Computed properties of Na2PbGeCl6 (R3)

This crystal was derived from Li2PbGeCl6 (R3) by replacing Li by Na.

We optimised the atoms and lattice with plane-wave PBEsol in VASP, keeping the symmetry. For comparison we relaxed it with the hybrid HSE06 (VASP) and the machine-learned potential PET-OMAD-S.

Computing times, on virtual CPUs of a shared Intel Xeon server
Method | k-points | One run
PBEsol (VASP) | 5×5×5 | 3.7 min on 1 CPU
HSE06 (VASP) | 3×3×3 | 3.9 min on 16 CPUs
PET-OMAD-S | n/a | under 1 s on 1 CPU
One run is the wall time to compute the 10-atom cell from scratch, at fixed geometry with those k-points, plus any analysis of its bands, orbitals and charges, which differs between methods. Semilocal runs correct the energies, forces and stresses of HSE06 (VASP) for a coarse k-mesh, and a single run's time leaves them out.

Spin-orbit coupling is left out of the properties listed below, though the crystal holds Pb. The HSE06 k-mesh is coarse, which can put its gap about 0.05 eV off.

The crystal is trigonal (R3). Its primitive cell in POSCAR format:
Na2PbGeCl6
1.0
3.5369 2.042 6.1825
-3.5369 2.042 6.1825
0 -4.0841 6.1825
Na Cl Ge Pb
2 6 1 1
Direct
0.0121 0.0121 0.0121
0.5198 0.5198 0.5198
0.602 0.9231 0.2108
0.9231 0.2108 0.602
0.2108 0.602 0.9231
0.3991 0.128 0.6939
0.128 0.6939 0.3991
0.6939 0.3991 0.128
0.3219 0.3219 0.3219
0.8149 0.8149 0.8149

Property | Method and value
Band gap (eV) | PBEsol gives 2.83, HSE06 gives 4.57
Formation energy (eV/atom) | PBEsol gives −1.326, HSE06 gives −1.363, PET-OMAD-S gives −1.324
Volume per atom (Å³) | PBEsol gives 26.79, HSE06 gives 30.00, PET-OMAD-S gives 26.96
Bulk modulus (GPa) | PBEsol gives 19, PET-OMAD-S gives 17
Harmonic-mean hole mass (m_e) | PBEsol gives 0.66
Shear modulus (GPa) | PBEsol gives 6, PET-OMAD-S gives 6

In PBEsol the gap is nearly direct; the valence edge is mainly Cl p and Ge s; the conduction edge is mainly Ge p and Pb p.

At 0 K, PBEsol finds no imaginary vibration at the zone centre.